Relaxed structures: KCrS2O8

In KCrS2O8, one S atom in 6 was replaced by V or Se. All runs used one cell of 36 atoms, in which the atoms and the lattice relaxed.

KCrS2O8 (P-3), spin-polarized, relaxed in HSE06:
{"group": "P-3", "cell": {"a": 4.799, "c": 8.249}, "sites": [["Cr", "1b", 0, 0, 0.5], ["K", "1a", 0, 0, 0], ["O", "2d", "1/3", "2/3", 0.1213], ["O", "6g", 0.0683, 0.3562, 0.3568], ["S", "2d", "1/3", "2/3", 0.2965]]}

KCrS2O8 (P-3), spin-polarized, relaxed in PBEsol:
{"group": "P-3", "cell": {"a": 4.767, "c": 8.105}, "sites": [["Cr", "1b", 0, 0, 0.5], ["K", "1a", 0, 0, 0], ["O", "2d", "1/3", "2/3", 0.1132], ["O", "6g", 0.0581, 0.3533, 0.3546], ["S", "2d", "1/3", "2/3", 0.2932]]}

KCrS2O8 (P-3), spin-polarized, relaxed in r2SCAN+rVV10:
{"group": "P-3", "cell": {"a": 4.74, "c": 7.801}, "sites": [["Cr", "1b", 0, 0, 0.5], ["K", "1a", 0, 0, 0], ["O", "2d", "1/3", "2/3", 0.0985], ["O", "6g", 0.0555, 0.3554, 0.3482], ["S", "2d", "1/3", "2/3", 0.2841]]}

V substituting for S in KCrS2O8 (P-3), 1 in 6, spin-polarized, relaxed in HSE06:
{"group": "R3", "cell": {"a": 8.454, "c": 24.618}, "sites": [["Cr", "9b", 0.0088, 0.6701, 0.5001], ["K", "9b", 0.0013, 0.6679, 0.3316], ["O", "3a", 0, 0, 0.0282], ["O", "3a", 0, 0, 0.3747], ["O", "3a", 0, 0, 0.7101], ["O", "9b", 0.0085, 0.3248, 0.2932], ["O", "9b", 0.0656, 0.5224, 0.5495], ["O", "9b", 0.0658, 0.5198, 0.2169], ["O", "9b", 0.0696, 0.5219, 0.8774], ["O", "9b", 0.1787, 0.7266, 0.7837], ["O", "9b", 0.1861, 0.1243, 0.4538], ["O", "9b", 0.1896, 0.1037, 0.7896], ["S", "3a", 0, 0, 0.4333], ["S", "3a", 0, 0, 0.7687], ["S", "9b", 0.002, 0.3297, 0.2346], ["V", "3a", 0, 0, 0.0936]]}

V substituting for S in KCrS2O8 (P-3), 1 in 6, spin-polarized, relaxed in PBEsol:
{"group": "R3", "cell": {"a": 8.389, "c": 24.099}, "sites": [["Cr", "9b", 0.0068, 0.668, 0.4994], ["K", "9b", 0.007, 0.6697, 0.6662], ["O", "3a", 0, 0, 0.0264], ["O", "3a", 0, 0, 0.3717], ["O", "3a", 0, 0, 0.7071], ["O", "9b", 0.0073, 0.3494, 0.9625], ["O", "9b", 0.0706, 0.5272, 0.5501], ["O", "9b", 0.0713, 0.5233, 0.2166], ["O", "9b", 0.0764, 0.5274, 0.878], ["O", "9b", 0.1837, 0.7392, 0.7834], ["O", "9b", 0.1909, 0.122, 0.4531], ["O", "9b", 0.1935, 0.1027, 0.789], ["S", "3a", 0, 0, 0.4321], ["S", "3a", 0, 0, 0.7675], ["S", "9b", 0.0023, 0.3296, 0.2354], ["V", "3a", 0, 0, 0.0944]]}

V substituting for S in KCrS2O8 (P-3), 1 in 6, spin-polarized, relaxed in r2SCAN:
{"group": "R3", "cell": {"a": 8.394, "c": 23.822}, "sites": [["Cr", "9b", 0.008, 0.6684, 0.4996], ["K", "9b", 0.0038, 0.6701, 0.6661], ["O", "3a", 0, 0, 0.0245], ["O", "3a", 0, 0, 0.3705], ["O", "3a", 0, 0, 0.7053], ["O", "9b", 0.0074, 0.3489, 0.964], ["O", "9b", 0.071, 0.5225, 0.2178], ["O", "9b", 0.0714, 0.5263, 0.551], ["O", "9b", 0.0761, 0.5254, 0.8788], ["O", "9b", 0.1829, 0.738, 0.7821], ["O", "9b", 0.1895, 0.1209, 0.4527], ["O", "9b", 0.1923, 0.1015, 0.7878], ["S", "3a", 0, 0, 0.4313], ["S", "3a", 0, 0, 0.7661], ["S", "9b", 0.0019, 0.3296, 0.2367], ["V", "3a", 0, 0, 0.0928]]}

V substituting for S in KCrS2O8 (P-3), 1 in 6, spin-polarized, relaxed in r2SCAN+rVV10:
{"group": "R3", "cell": {"a": 8.338, "c": 23.147}, "sites": [["Cr", "9b", 0.0079, 0.6682, 0.4996], ["K", "9b", 0.0009, 0.664, 0.333], ["O", "3a", 0, 0, 0.0207], ["O", "3a", 0, 0, 0.3668], ["O", "3a", 0, 0, 0.7015], ["O", "9b", 0.0066, 0.3475, 0.9678], ["O", "9b", 0.0744, 0.5243, 0.2189], ["O", "9b", 0.0748, 0.5281, 0.5524], ["O", "9b", 0.0793, 0.5271, 0.8803], ["O", "9b", 0.1846, 0.7422, 0.7806], ["O", "9b", 0.1913, 0.1193, 0.4514], ["O", "9b", 0.1937, 0.1005, 0.7863], ["S", "3a", 0, 0, 0.4293], ["S", "3a", 0, 0, 0.764], ["S", "9b", 0.0018, 0.3297, 0.2387], ["V", "3a", 0, 0, 0.0909]]}

Se substituting for S in KCrS2O8 (P-3), 1 in 6, spin-polarized, relaxed in HSE06:
{"group": "R3", "cell": {"a": 8.365, "c": 24.893}, "sites": [["Cr", "9b", 0.0055, 0.6706, 0.5007], ["K", "9b", 0.004, 0.6688, 0.3316], ["O", "3a", 0, 0, 0.032], ["O", "3a", 0, 0, 0.3749], ["O", "3a", 0, 0, 0.7099], ["O", "9b", 0.0049, 0.3448, 0.9591], ["O", "9b", 0.0708, 0.5249, 0.5492], ["O", "9b", 0.0712, 0.5227, 0.2159], ["O", "9b", 0.0737, 0.5243, 0.8787], ["O", "9b", 0.1897, 0.1218, 0.453], ["O", "9b", 0.1913, 0.1105, 0.7883], ["O", "9b", 0.2043, 0.7507, 0.7843], ["S", "3a", 0, 0, 0.4329], ["S", "3a", 0, 0, 0.768], ["S", "9b", 0.0009, 0.3306, 0.2344], ["Se", "3a", 0, 0, 0.0966]]}

Se substituting for S in KCrS2O8 (P-3), 1 in 6, spin-polarized, relaxed in PBEsol:
{"group": "R3", "cell": {"a": 8.31, "c": 24.439}, "sites": [["Cr", "9b", 0.0053, 0.6705, 0.5006], ["K", "9b", 0.0033, 0.6678, 0.3317], ["O", "3a", 0, 0, 0.0292], ["O", "3a", 0, 0, 0.3721], ["O", "3a", 0, 0, 0.7073], ["O", "9b", 0.0048, 0.3451, 0.9619], ["O", "9b", 0.0762, 0.5294, 0.5502], ["O", "9b", 0.0766, 0.5268, 0.2165], ["O", "9b", 0.0797, 0.5286, 0.8792], ["O", "9b", 0.1941, 0.1204, 0.4522], ["O", "9b", 0.1953, 0.109, 0.7877], ["O", "9b", 0.2043, 0.7574, 0.7835], ["S", "3a", 0, 0, 0.4317], ["S", "3a", 0, 0, 0.767], ["S", "9b", 0.0008, 0.3304, 0.2355], ["Se", "3a", 0, 0, 0.0958]]}

Se substituting for S in KCrS2O8 (P-3), 1 in 6, spin-polarized, relaxed in r2SCAN:
{"group": "R3", "cell": {"a": 8.316, "c": 24.171}, "sites": [["Cr", "9b", 0.0014, 0.6629, 0.166], ["K", "9b", 0.0017, 0.6707, 0.6682], ["O", "3a", 0, 0, 0.3057], ["O", "3a", 0, 0, 0.6276], ["O", "3a", 0, 0, 0.9626], ["O", "9b", 0.0102, 0.3377, 0.7034], ["O", "9b", 0.0735, 0.8808, 0.8819], ["O", "9b", 0.0852, 0.8913, 0.5466], ["O", "9b", 0.0897, 0.8729, 0.2172], ["O", "9b", 0.1922, 0.4099, 0.4494], ["O", "9b", 0.1939, 0.4123, 0.7863], ["O", "9b", 0.1945, 0.4094, 0.1159], ["S", "3a", 0, 0, 0.5676], ["S", "3a", 0, 0, 0.9027], ["S", "9b", 0.0033, 0.336, 0.7633], ["Se", "3a", 0, 0, 0.2389]]}

Se substituting for S in KCrS2O8 (P-3), 1 in 6, spin-polarized, relaxed in r2SCAN+rVV10:
{"group": "R3", "cell": {"a": 8.265, "c": 23.47}, "sites": [["Cr", "9b", 0.0014, 0.663, 0.166], ["K", "9b", 0.0019, 0.6645, 0.3346], ["O", "3a", 0, 0, 0.3097], ["O", "3a", 0, 0, 0.6314], ["O", "3a", 0, 0, 0.9664], ["O", "9b", 0.0091, 0.3374, 0.6996], ["O", "9b", 0.0765, 0.8821, 0.8833], ["O", "9b", 0.0876, 0.8922, 0.5481], ["O", "9b", 0.0927, 0.8744, 0.2185], ["O", "9b", 0.1938, 0.4128, 0.4482], ["O", "9b", 0.1955, 0.415, 0.7848], ["O", "9b", 0.1961, 0.4124, 0.1146], ["S", "3a", 0, 0, 0.5697], ["S", "3a", 0, 0, 0.9048], ["S", "9b", 0.003, 0.3358, 0.7613], ["Se", "3a", 0, 0, 0.241]]}
